Relaxed structures: Mg4Bi2O

In Mg4Bi2O, every Bi atom was replaced by P, As or Sb. Each began in the structure of Mg4Bi2O, and the atoms and the lattice relaxed within its symmetry.

Mg4Bi2O (I4/mmm), relaxed in HSE06 (our DFT code):
{"group": "I4/mmm", "cell": {"a": 4.411, "c": 14.564}, "sites": [["Bi", "4e", 0, 0, 0.147], ["Mg", "4c", 0, 0.5, 0], ["Mg", "4e", 0, 0, 0.3502], ["O", "2b", 0, 0, 0.5]]}

Mg4Bi2O (I4/mmm), relaxed in MS-PBEl (VASP):
{"group": "I4/mmm", "cell": {"a": 4.439, "c": 14.704}, "sites": [["Bi", "4e", 0, 0, 0.1474], ["Mg", "4c", 0, 0.5, 0], ["Mg", "4e", 0, 0, 0.3504], ["O", "2b", 0, 0, 0.5]]}

Mg4Bi2O (I4/mmm), relaxed in TPSS (VASP):
{"group": "I4/mmm", "cell": {"a": 4.444, "c": 14.72}, "sites": [["Bi", "4e", 0, 0, 0.1476], ["Mg", "4c", 0, 0.5, 0], ["Mg", "4e", 0, 0, 0.3509], ["O", "2b", 0, 0, 0.5]]}

Mg4Bi2O (I4/mmm), relaxed in r2SCANh (our DFT code):
{"group": "I4/mmm", "cell": {"a": 4.392, "c": 14.61}, "sites": [["Bi", "4e", 0, 0, 0.1466], ["Mg", "4c", 0, 0.5, 0], ["Mg", "4e", 0, 0, 0.3498], ["O", "2b", 0, 0, 0.5]]}

Mg4P2O (I4/mmm), relaxed in PBEsol (VASP):
{"group": "I4/mmm", "cell": {"a": 4.017, "c": 13.386}, "sites": [["Mg", "4c", 0, 0.5, 0], ["Mg", "4e", 0, 0, 0.3288], ["O", "2b", 0, 0, 0.5], ["P", "4e", 0, 0, 0.1384]]}

Mg4P2O (I4/mmm), relaxed in r2SCAN (our DFT code):
{"group": "I4/mmm", "cell": {"a": 4.019, "c": 13.422}, "sites": [["Mg", "4c", 0, 0.5, 0], ["Mg", "4e", 0, 0, 0.329], ["O", "2b", 0, 0, 0.5], ["P", "4e", 0, 0, 0.1385]]}

Mg4P2O (I4/mmm), relaxed in LDA (our DFT code):
{"group": "I4/mmm", "cell": {"a": 3.976, "c": 13.245}, "sites": [["Mg", "4c", 0, 0.5, 0], ["Mg", "4e", 0, 0, 0.3293], ["O", "2b", 0, 0, 0.5], ["P", "4e", 0, 0, 0.1385]]}

Mg4P2O (I4/mmm), relaxed in MS-PBEl (VASP):
{"group": "I4/mmm", "cell": {"a": 4.047, "c": 13.474}, "sites": [["Mg", "4c", 0, 0.5, 0], ["Mg", "4e", 0, 0, 0.3286], ["O", "2b", 0, 0, 0.5], ["P", "4e", 0, 0, 0.1384]]}

Mg4P2O (I4/mmm), relaxed in TPSS (VASP):
{"group": "I4/mmm", "cell": {"a": 4.042, "c": 13.492}, "sites": [["Mg", "4c", 0, 0.5, 0], ["Mg", "4e", 0, 0, 0.3283], ["O", "2b", 0, 0, 0.5], ["P", "4e", 0, 0, 0.1384]]}

Mg4P2O (I4/mmm), relaxed in r2SCANh (our DFT code):
{"group": "I4/mmm", "cell": {"a": 4.01, "c": 13.408}, "sites": [["Mg", "4c", 0, 0.5, 0], ["Mg", "4e", 0, 0, 0.3291], ["O", "2b", 0, 0, 0.5], ["P", "4e", 0, 0, 0.1386]]}

Mg4As2O (I4/mmm), relaxed in PBEsol (VASP):
{"group": "I4/mmm", "cell": {"a": 4.092, "c": 13.747}, "sites": [["As", "4e", 0, 0, 0.14], ["Mg", "4c", 0, 0.5, 0], ["Mg", "4e", 0, 0, 0.3321], ["O", "2b", 0, 0, 0.5]]}

Mg4As2O (I4/mmm), relaxed in r2SCAN (our DFT code):
{"group": "I4/mmm", "cell": {"a": 4.09, "c": 13.768}, "sites": [["As", "4e", 0, 0, 0.1399], ["Mg", "4c", 0, 0.5, 0], ["Mg", "4e", 0, 0, 0.332], ["O", "2b", 0, 0, 0.5]]}

Mg4As2O (I4/mmm), relaxed in LDA (our DFT code):
{"group": "I4/mmm", "cell": {"a": 4.046, "c": 13.576}, "sites": [["As", "4e", 0, 0, 0.14], ["Mg", "4c", 0, 0.5, 0], ["Mg", "4e", 0, 0, 0.3325], ["O", "2b", 0, 0, 0.5]]}

Mg4As2O (I4/mmm), relaxed in MS-PBEl (VASP):
{"group": "I4/mmm", "cell": {"a": 4.127, "c": 13.827}, "sites": [["As", "4e", 0, 0, 0.1399], ["Mg", "4c", 0, 0.5, 0], ["Mg", "4e", 0, 0, 0.3321], ["O", "2b", 0, 0, 0.5]]}

Mg4As2O (I4/mmm), relaxed in TPSS (VASP):
{"group": "I4/mmm", "cell": {"a": 4.118, "c": 13.863}, "sites": [["As", "4e", 0, 0, 0.1398], ["Mg", "4c", 0, 0.5, 0], ["Mg", "4e", 0, 0, 0.3317], ["O", "2b", 0, 0, 0.5]]}

Mg4As2O (I4/mmm), relaxed in r2SCANh (our DFT code):
{"group": "I4/mmm", "cell": {"a": 4.08, "c": 13.754}, "sites": [["As", "4e", 0, 0, 0.1399], ["Mg", "4c", 0, 0.5, 0], ["Mg", "4e", 0, 0, 0.3321], ["O", "2b", 0, 0, 0.5]]}

Mg4Sb2O (I4/mmm), relaxed in HSE06 (our DFT code):
{"group": "I4/mmm", "cell": {"a": 4.321, "c": 14.367}, "sites": [["Mg", "4c", 0, 0.5, 0], ["Mg", "4e", 0, 0, 0.3446], ["O", "2b", 0, 0, 0.5], ["Sb", "4e", 0, 0, 0.1444]]}

Mg4Sb2O (I4/mmm), relaxed in r2SCAN (our DFT code):
{"group": "I4/mmm", "cell": {"a": 4.318, "c": 14.424}, "sites": [["Mg", "4c", 0, 0.5, 0], ["Mg", "4e", 0, 0, 0.3441], ["O", "2b", 0, 0, 0.5], ["Sb", "4e", 0, 0, 0.144]]}

Mg4Sb2O (I4/mmm), relaxed in LDA (our DFT code):
{"group": "I4/mmm", "cell": {"a": 4.263, "c": 14.197}, "sites": [["Mg", "4c", 0, 0.5, 0], ["Mg", "4e", 0, 0, 0.3446], ["O", "2b", 0, 0, 0.5], ["Sb", "4e", 0, 0, 0.1446]]}

Mg4Sb2O (I4/mmm), relaxed in MS-PBEl (VASP):
{"group": "I4/mmm", "cell": {"a": 4.362, "c": 14.431}, "sites": [["Mg", "4c", 0, 0.5, 0], ["Mg", "4e", 0, 0, 0.345], ["O", "2b", 0, 0, 0.5], ["Sb", "4e", 0, 0, 0.1447]]}

Mg4Sb2O (I4/mmm), relaxed in TPSS (VASP):
{"group": "I4/mmm", "cell": {"a": 4.346, "c": 14.496}, "sites": [["Mg", "4c", 0, 0.5, 0], ["Mg", "4e", 0, 0, 0.3444], ["O", "2b", 0, 0, 0.5], ["Sb", "4e", 0, 0, 0.1444]]}

Mg4Sb2O (I4/mmm), relaxed in r2SCANh (our DFT code):
{"group": "I4/mmm", "cell": {"a": 4.307, "c": 14.412}, "sites": [["Mg", "4c", 0, 0.5, 0], ["Mg", "4e", 0, 0, 0.3442], ["O", "2b", 0, 0, 0.5], ["Sb", "4e", 0, 0, 0.144]]}

Mg4Sb2O (I4/mmm), held on the lattice of Mg4Bi2O, relaxed in HSE06 (our DFT code):
{"group": "I4/mmm", "cell": {"a": 4.411, "c": 14.563}, "sites": [["Mg", "4c", 0, 0.5, 0], ["Mg", "4e", 0, 0, 0.3458], ["O", "2b", 0, 0, 0.5], ["Sb", "4e", 0, 0, 0.1438]]}

Mg4Sb2O (I4/mmm), held on the lattice of Mg4Bi2O, relaxed in PBEsol (VASP):
{"group": "I4/mmm", "cell": {"a": 4.4, "c": 14.579}, "sites": [["Mg", "4c", 0, 0.5, 0], ["Mg", "4e", 0, 0, 0.3457], ["O", "2b", 0, 0, 0.5], ["Sb", "4e", 0, 0, 0.1441]]}

Mg4Sb2O (I4/mmm), held on the lattice of Mg4Bi2O, relaxed in r2SCAN (our DFT code):
{"group": "I4/mmm", "cell": {"a": 4.408, "c": 14.619}, "sites": [["Mg", "4c", 0, 0.5, 0], ["Mg", "4e", 0, 0, 0.3454], ["O", "2b", 0, 0, 0.5], ["Sb", "4e", 0, 0, 0.1434]]}

Mg4Sb2O (I4/mmm), held on the lattice of Mg4Bi2O, relaxed in LDA (our DFT code):
{"group": "I4/mmm", "cell": {"a": 4.353, "c": 14.412}, "sites": [["Mg", "4c", 0, 0.5, 0], ["Mg", "4e", 0, 0, 0.3458], ["O", "2b", 0, 0, 0.5], ["Sb", "4e", 0, 0, 0.1439]]}

Mg4Sb2O (I4/mmm), held on the lattice of Mg4Bi2O, relaxed in MS-PBEl (VASP):
{"group": "I4/mmm", "cell": {"a": 4.439, "c": 14.705}, "sites": [["Mg", "4c", 0, 0.5, 0], ["Mg", "4e", 0, 0, 0.3459], ["O", "2b", 0, 0, 0.5], ["Sb", "4e", 0, 0, 0.1441]]}

Mg4Sb2O (I4/mmm), held on the lattice of Mg4Bi2O, relaxed in TPSS (VASP):
{"group": "I4/mmm", "cell": {"a": 4.444, "c": 14.72}, "sites": [["Mg", "4c", 0, 0.5, 0], ["Mg", "4e", 0, 0, 0.3456], ["O", "2b", 0, 0, 0.5], ["Sb", "4e", 0, 0, 0.1437]]}

Mg4Sb2O (I4/mmm), held on the lattice of Mg4Bi2O, relaxed in r2SCANh (our DFT code):
{"group": "I4/mmm", "cell": {"a": 4.393, "c": 14.609}, "sites": [["Mg", "4c", 0, 0.5, 0], ["Mg", "4e", 0, 0, 0.3454], ["O", "2b", 0, 0, 0.5], ["Sb", "4e", 0, 0, 0.1434]]}
